Relaxed structures: ScVO4

In ScVO4, a fraction x of the V atoms was replaced by As. Every composition used one cell of 12 atoms with 2 of these sites, and the atoms and the lattice relaxed.

ScVO4 (I41/amd), relaxed in rSCAN (GPAW):
{"group": "I4_1/amd", "origin": 2, "cell": {"a": 6.766, "c": 6.113}, "sites": [["O", "16h", 0, 0.0567, 0.6971], ["Sc", "4b", 0, 0.25, 0.375], ["V", "4a", 0, 0.25, 0.875]]}

ScAsO4 (I41/amd), relaxed in HSE06 (VASP):
{"group": "I4_1/amd", "origin": 2, "cell": {"a": 6.742, "c": 6.128}, "sites": [["As", "4a", 0, 0.25, 0.875], ["O", "16h", 0, 0.0635, 0.6916], ["Sc", "4b", 0, 0.25, 0.375]]}

ScAsO4 (I41/amd), relaxed in rSCAN (GPAW):
{"group": "I4_1/amd", "origin": 2, "cell": {"a": 6.725, "c": 6.134}, "sites": [["As", "4a", 0, 0.25, 0.875], ["O", "16h", 0, 0.0626, 0.6904], ["Sc", "4b", 0, 0.25, 0.375]]}
